Relaxed structures: Ga2AlN2P

One point defect at a time was put into Ga2AlN2P: Ga vacancy (site 1 of 4); Ga vacancy (site 2 of 4); O interstitial. The perfect cell has 36 atoms. Its lattice was held, and the atoms relaxed.

Ga2AlN2P (P3m1), relaxed in PBEsol (VASP):
{"group": "P3m1", "cell": {"a": 3.358, "c": 16.793}, "sites": [["Al", "1b", "1/3", "2/3", 0.1666], ["Al", "1b", "1/3", "2/3", 0.5193], ["Ga", "1b", "1/3", "2/3", 0.8147], ["Ga", "1c", "2/3", "1/3", 0.019], ["Ga", "1c", "2/3", "1/3", 0.3132], ["Ga", "1c", "2/3", "1/3", 0.6653], ["N", "1b", "1/3", "2/3", 0.0535], ["N", "1b", "1/3", "2/3", 0.6979], ["N", "1c", "2/3", "1/3", 0.1963], ["N", "1c", "2/3", "1/3", 0.5478], ["P", "1b", "1/3", "2/3", 0.3777], ["P", "1c", "2/3", "1/3", 0.8787]]}

A neutral Ga vacancy (site 1 of 4) in Ga2AlN2P (P3m1), 36-atom cell, relaxed in PBEsol (VASP):
{"group": "P31m", "cell": {"a": 5.816, "c": 16.793}, "sites": [["Al", "1a", 0, 0, 0.4522], ["Al", "1a", 0, 0, 0.8358], ["Al", "2b", "1/3", "2/3", 0.4777], ["Al", "2b", "1/3", "2/3", 0.837], ["Ga", "2b", "1/3", "2/3", 0.1775], ["Ga", "3c", 0, 0.6615, 0.3306], ["Ga", "3c", 0, 0.6703, 0.9864], ["Ga", "3c", 0, 0.6744, 0.6888], ["N", "1a", 0, 0, 0.3315], ["N", "1a", 0, 0, 0.9469], ["N", "2b", "1/3", "2/3", 0.2953], ["N", "2b", "1/3", "2/3", 0.9504], ["N", "3c", 0, 0.6509, 0.4502], ["N", "3c", 0, 0.6668, 0.8053], ["P", "1a", 0, 0, 0.6145], ["P", "2b", "1/3", "2/3", 0.6225], ["P", "3c", 0, 0.7432, 0.1263]]}

A neutral Ga vacancy (site 2 of 4) in Ga2AlN2P (P3m1), 36-atom cell, relaxed in PBEsol (VASP):
{"group": "P31m", "cell": {"a": 5.816, "c": 16.793}, "sites": [["Al", "3c", 0, 0.3218, 0.4636], ["Al", "3c", 0, 0.3325, 0.8344], ["Ga", "1a", 0, 0, 0.6871], ["Ga", "1a", 0, 0, 0.9816], ["Ga", "2b", "1/3", "2/3", 0.3337], ["Ga", "2b", "1/3", "2/3", 0.6898], ["Ga", "2b", "1/3", "2/3", 0.9813], ["Ga", "3c", 0, 0.3316, 0.1963], ["N", "1a", 0, 0, 0.4609], ["N", "1a", 0, 0, 0.8044], ["N", "2b", "1/3", "2/3", 0.4514], ["N", "2b", "1/3", "2/3", 0.8064], ["N", "3c", 0, 0.332, 0.9473], ["N", "3c", 0, 0.3746, 0.3036], ["P", "1a", 0, 0, 0.1235], ["P", "2b", "1/3", "2/3", 0.1213], ["P", "3c", 0, 0.3366, 0.6182]]}

A neutral O interstitial in Ga2AlN2P (P3m1), 36-atom cell, relaxed in PBEsol (VASP):
37
Lattice="0 5.8163 0 -5.0371 -2.9082 0 0 0 16.7933" pbc="T T T"
P -4.929 -0.919 2.015
P -3.274 1.972 2.016
P -1.568 4.892 2.015
Ga -4.939 1.01 3.137
Ga -1.569 1.027 3.094
Ga -3.24 3.92 3.094
N -1.521 1.063 5.008
N -3.184 3.944 5.008
N -4.894 1.036 5.058
Ga -4.844 -0.935 5.63
Ga -1.539 -0.843 5.63
Ga -3.196 2.016 5.605
N -4.728 -0.926 7.539
N -1.473 -0.747 7.539
N -3.217 2.005 7.518
Al -4.873 1.048 7.922
Al -1.478 1.224 8.141
Al -3.023 3.901 8.141
O -1.51 2.99 9.078
P -0.375 3.645 10.198
P -3.645 -2.084 10.55
P -1.935 0.77 10.55
Ga -3.627 1.768 11.635
Ga -0.237 1.875 11.634
Ga -1.839 4.65 11.634
N -3.451 1.869 13.6
N -0.106 1.885 13.581
N -1.765 4.758 13.581
Al -1.77 0.901 14.034
Al -3.45 3.81 14.034
Al -0.087 3.812 14.057
N -1.735 0.916 15.927
N -3.419 3.832 15.927
N -0.058 3.828 15.94
Ga -3.414 1.891 16.474
Ga -0.056 1.891 16.481
Ga -1.735 4.798 16.481
